Relaxed structures: Pd2Si

In Pd2Si, one Si atom in 9 (site 2 of 2) was replaced by Ga, As or Sb. All runs used one cell of 27 atoms, in which the atoms and the lattice relaxed.

Ga substituting for Si (site 2 of 2) in Pd2Si (P31m), 1 in 9, relaxed in r2SCAN:
{"group": "R3", "cell": {"a": 11.246, "c": 10.503}, "sites": [["Ga", "3a", 0, 0, 0.5003], ["Pd", "9b", 0.0676, 0.8763, 0.0017], ["Pd", "9b", 0.0717, 0.8563, 0.6638], ["Pd", "9b", 0.072, 0.8624, 0.3346], ["Pd", "9b", 0.1704, 0.4154, 0.1647], ["Pd", "9b", 0.177, 0.4258, 0.495], ["Pd", "9b", 0.1777, 0.4209, 0.8397], ["Si", "3a", 0, 0, 0.1797], ["Si", "3a", 0, 0, 0.8256], ["Si", "9b", 0.0012, 0.6667, 0.1654], ["Si", "9b", 0.0066, 0.3367, 0.6665]]}

Ga substituting for Si (site 2 of 2) in Pd2Si (P31m), 1 in 9, relaxed in PBEsol:
{"group": "R3", "cell": {"a": 11.231, "c": 10.35}, "sites": [["Ga", "3a", 0, 0, 0.1675], ["Pd", "9b", 0.0674, 0.8763, 0.6682], ["Pd", "9b", 0.072, 0.8579, 0.3306], ["Pd", "9b", 0.072, 0.8635, 0.0014], ["Pd", "9b", 0.171, 0.4152, 0.8315], ["Pd", "9b", 0.1774, 0.4255, 0.1617], ["Pd", "9b", 0.1778, 0.4208, 0.5064], ["Si", "3a", 0, 0, 0.4902], ["Si", "3a", 0, 0, 0.8465], ["Si", "9b", 0.0008, 0.6668, 0.8323], ["Si", "9b", 0.0065, 0.3367, 0.3332]]}

Ga substituting for Si (site 2 of 2) in Pd2Si (P31m), 1 in 9, relaxed in HSE06:
{"group": "R3", "cell": {"a": 11.277, "c": 10.358}, "sites": [["Ga", "3a", 0, 0, 0.1675], ["Pd", "9b", 0.0675, 0.8741, 0.6677], ["Pd", "9b", 0.0712, 0.8621, 0.0016], ["Pd", "9b", 0.0716, 0.8565, 0.3306], ["Pd", "9b", 0.1703, 0.4151, 0.8318], ["Pd", "9b", 0.177, 0.4262, 0.1616], ["Pd", "9b", 0.178, 0.4218, 0.5059], ["Si", "3a", 0, 0, 0.4936], ["Si", "3a", 0, 0, 0.8451], ["Si", "9b", 0.0011, 0.6668, 0.8323], ["Si", "9b", 0.0064, 0.3368, 0.3331]]}

As substituting for Si (site 2 of 2) in Pd2Si (P31m), 1 in 9, relaxed in r2SCAN:
{"group": "R3", "cell": {"a": 11.257, "c": 10.534}, "sites": [["As", "3a", 0, 0, 0.4975], ["Pd", "9b", 0.0705, 0.8643, 0.0002], ["Pd", "9b", 0.071, 0.8554, 0.6686], ["Pd", "9b", 0.0711, 0.8558, 0.3312], ["Pd", "9b", 0.1725, 0.4219, 0.165], ["Pd", "9b", 0.1763, 0.4256, 0.8353], ["Pd", "9b", 0.1765, 0.4266, 0.4993], ["Si", "3a", 0, 0, 0.1628], ["Si", "3a", 0, 0, 0.8412], ["Si", "9b", 0.0001, 0.3354, 0.3332], ["Si", "9b", 0.0001, 0.6664, 0.4999]]}

As substituting for Si (site 2 of 2) in Pd2Si (P31m), 1 in 9, relaxed in PBEsol:
{"group": "R3", "cell": {"a": 11.237, "c": 10.375}, "sites": [["As", "3a", 0, 0, 0.4981], ["Pd", "9b", 0.0702, 0.867, 0.0005], ["Pd", "9b", 0.0716, 0.8586, 0.6683], ["Pd", "9b", 0.0717, 0.8598, 0.3313], ["Pd", "9b", 0.1737, 0.4213, 0.1653], ["Pd", "9b", 0.1767, 0.4243, 0.8357], ["Pd", "9b", 0.177, 0.4255, 0.4987], ["Si", "3a", 0, 0, 0.1662], ["Si", "3a", 0, 0, 0.8365], ["Si", "9b", 0.0001, 0.6662, 0.5], ["Si", "9b", 0.0026, 0.3341, 0.6666]]}

As substituting for Si (site 2 of 2) in Pd2Si (P31m), 1 in 9, relaxed in HSE06:
{"group": "R3", "cell": {"a": 11.271, "c": 10.394}, "sites": [["As", "3a", 0, 0, 0.1649], ["Pd", "9b", 0.07, 0.8654, 0.6669], ["Pd", "9b", 0.0708, 0.8589, 0.9982], ["Pd", "9b", 0.0709, 0.858, 0.3348], ["Pd", "9b", 0.1733, 0.4216, 0.8321], ["Pd", "9b", 0.1763, 0.4248, 0.5017], ["Pd", "9b", 0.1768, 0.426, 0.1658], ["Si", "3a", 0, 0, 0.5059], ["Si", "3a", 0, 0, 0.831], ["Si", "9b", 0.0008, 0.6674, 0.4999], ["Si", "9b", 0.0022, 0.3338, 0.3332]]}

Sb substituting for Si (site 2 of 2) in Pd2Si (P31m), 1 in 9, relaxed in r2SCAN:
{"group": "R3", "cell": {"a": 11.387, "c": 10.453}, "sites": [["Pd", "9b", 0.0685, 0.8671, 0.6642], ["Pd", "9b", 0.0709, 0.856, 0.0019], ["Pd", "9b", 0.0736, 0.8476, 0.3313], ["Pd", "9b", 0.1663, 0.4109, 0.8319], ["Pd", "9b", 0.1772, 0.4304, 0.1594], ["Pd", "9b", 0.1788, 0.4273, 0.5047], ["Sb", "3a", 0, 0, 0.1728], ["Si", "3a", 0, 0, 0.5129], ["Si", "3a", 0, 0, 0.8388], ["Si", "9b", 0.002, 0.6684, 0.5], ["Si", "9b", 0.008, 0.3386, 0.3319]]}

Sb substituting for Si (site 2 of 2) in Pd2Si (P31m), 1 in 9, relaxed in PBEsol:
{"group": "R3", "cell": {"a": 11.363, "c": 10.299}, "sites": [["Pd", "9b", 0.0681, 0.8706, 0.6652], ["Pd", "9b", 0.0716, 0.8588, 0.0017], ["Pd", "9b", 0.0742, 0.8507, 0.3318], ["Pd", "9b", 0.1677, 0.4107, 0.8317], ["Pd", "9b", 0.1779, 0.4292, 0.1591], ["Pd", "9b", 0.1789, 0.4258, 0.506], ["Sb", "3a", 0, 0, 0.1721], ["Si", "3a", 0, 0, 0.5049], ["Si", "3a", 0, 0, 0.8397], ["Si", "9b", 0.002, 0.6685, 0.5002], ["Si", "9b", 0.0087, 0.339, 0.3321]]}

Sb substituting for Si (site 2 of 2) in Pd2Si (P31m), 1 in 9, relaxed in HSE06:
{"group": "R3", "cell": {"a": 11.397, "c": 10.33}, "sites": [["Pd", "9b", 0.0679, 0.8679, 0.9979], ["Pd", "9b", 0.0703, 0.8574, 0.3357], ["Pd", "9b", 0.0735, 0.8486, 0.6641], ["Pd", "9b", 0.1667, 0.4112, 0.1658], ["Pd", "9b", 0.1774, 0.4305, 0.4921], ["Pd", "9b", 0.1787, 0.4268, 0.8384], ["Sb", "3a", 0, 0, 0.5065], ["Si", "3a", 0, 0, 0.173], ["Si", "3a", 0, 0, 0.8434], ["Si", "9b", 0.0024, 0.6684, 0.8332], ["Si", "9b", 0.0088, 0.3395, 0.6653]]}
